Relaxed structures: AlBNP

One point defect at a time was put into AlBNP: N vacancy; Al-on-P antisite; P interstitial. The perfect cell has 28 atoms. Its lattice was held, and the atoms relaxed.

A neutral N vacancy in AlBNP (R3m), 28-atom cell, spin-polarized, relaxed in PBE+D3(BJ) (VASP):
{"group": "R3", "cell": {"a": 8.339, "c": 15.845}, "sites": [["Al", "3a", 0, 0, 0.3393], ["Al", "9b", 0.0499, 0.8093, 0.0055], ["Al", "9b", 0.1505, 0.4386, 0.3406], ["B", "3a", 0, 0, 0.8143], ["B", "9b", 0.048, 0.8105, 0.477], ["B", "9b", 0.1433, 0.4287, 0.809], ["N", "9b", 0.0501, 0.81, 0.377], ["N", "9b", 0.1438, 0.4264, 0.7089], ["P", "3a", 0, 0, 0.1894], ["P", "9b", 0.048, 0.8091, 0.8553], ["P", "9b", 0.1422, 0.4272, 0.1902]]}

A neutral Al-on-P antisite in AlBNP (R3m), 28-atom cell, spin-polarized, relaxed in PBE+D3(BJ) (VASP):
{"group": "R3", "cell": {"a": 8.339, "c": 15.845}, "sites": [["Al", "3a", 0, 0, 0.7664], ["Al", "3a", 0, 0, 0.9179], ["Al", "9b", 0.0502, 0.8097, 0.5779], ["Al", "9b", 0.1453, 0.4261, 0.9103], ["B", "3a", 0, 0, 0.3802], ["B", "9b", 0.0476, 0.8074, 0.0504], ["B", "9b", 0.1321, 0.415, 0.3741], ["N", "3a", 0, 0, 0.2811], ["N", "9b", 0.0478, 0.8062, 0.9526], ["N", "9b", 0.1412, 0.425, 0.2766], ["P", "9b", 0.0527, 0.8113, 0.4289], ["P", "9b", 0.1412, 0.4248, 0.7618]]}

A neutral P interstitial in AlBNP (R3m), 28-atom cell, spin-polarized, relaxed in PBE+D3(BJ) (VASP):
29
Lattice="-4.2795 3.1518 -4.7779 1.5719 4.7277 5.1237 3.8432 1.5759 -5.8153" pbc="T T T"
N 1.187 3.106 -7.236
N -1.532 4.649 -6.888
B 1.601 6.655 -5.864
B 1.425 3.034 -5.703
B -1.424 4.638 -5.332
P 3.275 3.207 -5.122
P 0.604 8.047 -4.868
P 0.254 4.082 -4.555
P -2.222 3.116 -4.45
P 1.329 5.796 -4.275
Al 3.586 3.063 -2.783
Al 3.525 6.233 -2.83
Al 0.869 1.549 -2.47
Al 0.893 7.807 -2.511
Al 0.878 4.644 -2.265
Al -1.823 3.098 -2.101
N 2.789 4.619 -2.063
Al -1.822 6.292 -2.093
N 0.04 3.074 -1.667
N 0.043 6.293 -1.718
N -2.654 4.681 -1.458
B 3.01 4.615 -0.521
B 0.201 0.109 -0.255
B 0.354 6.38 -0.199
B 0.277 3.16 -0.127
P 2.2 3.085 0.346
P 2.243 6.206 0.3
P -0.38 4.84 0.611
N 1.585 4.721 3.316
